Relaxed structures: BaLaFeTiO6

In BaLaFeTiO6, every Ba atom was replaced by Ca, Sr or Pb. Each began in the structure of BaLaFeTiO6, and the atoms and the lattice relaxed within its symmetry.

BaLaFeTiO6 (F-43m), spin-polarized, unstable to distortion according to a learned potential, relaxed in r2SCAN (VASP):
{"group": "F-43m", "cell": {"a": 7.924}, "sites": [["Ba", "4d", 0.25, 0.25, 0.75], ["Fe", "4a", 0, 0, 0], ["La", "4c", 0.25, 0.25, 0.25], ["O", "24f", 0, 0, 0.2531], ["Ti", "4b", 0, 0, 0.5]]}

BaLaFeTiO6 (F-43m), spin-polarized, unstable to distortion according to a learned potential, relaxed in PBEsol (VASP) (doubtful):
{"group": "F-43m", "cell": {"a": 7.725}, "sites": [["Ba", "4d", 0.25, 0.25, 0.75], ["Fe", "4a", 0, 0, 0], ["La", "4c", 0.25, 0.25, 0.25], ["O", "24f", 0, 0, 0.2472], ["Ti", "4b", 0, 0, 0.5]]}

CaLaFeTiO6 (F-43m), spin-polarized, unstable to distortion according to a learned potential, relaxed in PBEsol (VASP) (doubtful):
{"group": "F-43m", "cell": {"a": 7.584}, "sites": [["Ca", "4d", 0.25, 0.25, 0.75], ["Fe", "4a", 0, 0, 0], ["La", "4c", 0.25, 0.25, 0.25], ["O", "24f", 0, 0, 0.2466], ["Ti", "4b", 0, 0, 0.5]]}

SrLaFeTiO6 (F-43m), spin-polarized, unstable to distortion according to a learned potential, relaxed in r2SCAN (VASP):
{"group": "F-43m", "cell": {"a": 7.837}, "sites": [["Fe", "4a", 0, 0, 0], ["La", "4c", 0.25, 0.25, 0.25], ["O", "24f", 0, 0, 0.2526], ["Sr", "4d", 0.25, 0.25, 0.75], ["Ti", "4b", 0, 0, 0.5]]}

PbLaFeTiO6 (F-43m), spin-polarized, unstable to distortion according to a learned potential, relaxed in PBEsol (VASP) (doubtful):
{"group": "F-43m", "cell": {"a": 7.67}, "sites": [["Fe", "4a", 0, 0, 0], ["La", "4c", 0.25, 0.25, 0.25], ["O", "24f", 0, 0, 0.2466], ["Pb", "4d", 0.25, 0.25, 0.75], ["Ti", "4b", 0, 0, 0.5]]}

SrLaFeTiO6 (F-43m), held on the lattice of BaLaFeTiO6, spin-polarized, relaxed in r2SCAN (VASP):
{"group": "F-43m", "cell": {"a": 7.924}, "sites": [["Fe", "4a", 0, 0, 0], ["La", "4c", 0.25, 0.25, 0.25], ["O", "24f", 0, 0, 0.253], ["Sr", "4d", 0.25, 0.25, 0.75], ["Ti", "4b", 0, 0, 0.5]]}

SrLaFeTiO6 (F-43m), held on the lattice of BaLaFeTiO6, spin-polarized, relaxed in PBEsol (VASP) (doubtful):
{"group": "F-43m", "cell": {"a": 7.725}, "sites": [["Fe", "4a", 0, 0, 0], ["La", "4c", 0.25, 0.25, 0.25], ["O", "24f", 0, 0, 0.2471], ["Sr", "4d", 0.25, 0.25, 0.75], ["Ti", "4b", 0, 0, 0.5]]}
